Relaxed structures: GeO2

In GeO2, a fraction x of the Ge atoms was replaced by Hf. Every composition used one cell of 12 atoms with 4 of these sites, and the atoms and the lattice relaxed.

GeO2 (Pbcn), relaxed in r2SCAN (VASP):
{"group": "Pbcn", "cell": {"a": 4.318, "b": 5.332, "c": 4.78}, "sites": [["Ge", "4c", 0, 0.1579, 0.75], ["O", "8d", 0.2319, 0.1132, 0.0795]]}

GeO2 (Pbcn), relaxed in LDA (GPAW):
{"group": "Pbcn", "cell": {"a": 4.294, "b": 5.308, "c": 4.768}, "sites": [["Ge", "4c", 0, 0.1581, 0.75], ["O", "8d", 0.2331, 0.1112, 0.079]]}

HfGe3O8 (P2), relaxed in r2SCAN (VASP):
{"group": "P2", "cell": {"a": 4.521, "b": 5.362, "c": 4.895, "beta": 92.57}, "sites": [["Ge", "1a", 0, 0.8313, 0], ["Ge", "1c", 0.5, 0.3425, 0], ["Ge", "1d", 0.5, 0.6668, 0.5], ["Hf", "1b", 0, 0.1897, 0.5], ["O", "2e", 0.2334, 0.8794, 0.3285], ["O", "2e", 0.2353, 0.104, 0.8509], ["O", "2e", 0.2538, 0.6051, 0.8187], ["O", "2e", 0.3003, 0.3962, 0.3134]]}

HfGeO4 (P4/nbm), relaxed in r2SCAN (VASP):
{"group": "P4/nbm", "origin": 2, "cell": {"a": 5.088, "c": 4.688}, "sites": [["Ge", "2c", 0.25, 0.75, 0], ["Hf", "2b", 0.25, 0.25, 0.5], ["O", "8m", 0.0653, 0.5653, 0.2548]]}

HfGeO4 (P4/nbm), relaxed in PBEsol (VASP):
{"group": "P4/nbm", "origin": 2, "cell": {"a": 5.076, "c": 4.685}, "sites": [["Ge", "2c", 0.25, 0.75, 0], ["Hf", "2b", 0.25, 0.25, 0.5], ["O", "8m", 0.0639, 0.5639, 0.7447]]}

HfGeO4 (P4/nbm), relaxed in LDA (GPAW):
{"group": "P4/nbm", "origin": 2, "cell": {"a": 5.048, "c": 4.667}, "sites": [["Ge", "2c", 0.25, 0.75, 0], ["Hf", "2b", 0.25, 0.25, 0.5], ["O", "8m", 0.0627, 0.5627, 0.2551]]}

Hf3GeO8 (P2), relaxed in r2SCAN (VASP):
{"group": "P2", "cell": {"a": 4.792, "b": 5.558, "c": 5.086, "beta": 91.94}, "sites": [["Ge", "1d", 0.5, 0.6706, 0.5], ["Hf", "1a", 0, 0.8041, 0], ["Hf", "1b", 0, 0.1781, 0.5], ["Hf", "1c", 0.5, 0.3234, 0], ["O", "2e", 0.2132, 0.1029, 0.839], ["O", "2e", 0.2483, 0.8868, 0.3389], ["O", "2e", 0.2724, 0.4095, 0.3248], ["O", "2e", 0.2843, 0.6127, 0.8]]}

Hf3GeO8 (P2), relaxed in PBEsol (VASP):
{"group": "P2", "cell": {"a": 4.82, "b": 5.505, "c": 5.06, "beta": 92.31}, "sites": [["Ge", "1d", 0.5, 0.6756, 0.5], ["Hf", "1a", 0, 0.7971, 0], ["Hf", "1b", 0, 0.1841, 0.5], ["Hf", "1c", 0.5, 0.3175, 0], ["O", "2e", 0.2119, 0.0977, 0.8377], ["O", "2e", 0.2491, 0.8928, 0.3367], ["O", "2e", 0.2687, 0.4141, 0.3172], ["O", "2e", 0.2837, 0.6083, 0.7961]]}

HfO2 (Pbcn), relaxed in r2SCAN (VASP):
{"group": "Pbcn", "cell": {"a": 4.877, "b": 5.72, "c": 5.207}, "sites": [["Hf", "4c", 0, 0.1765, 0.75], ["O", "8d", 0.2252, 0.1077, 0.0782]]}
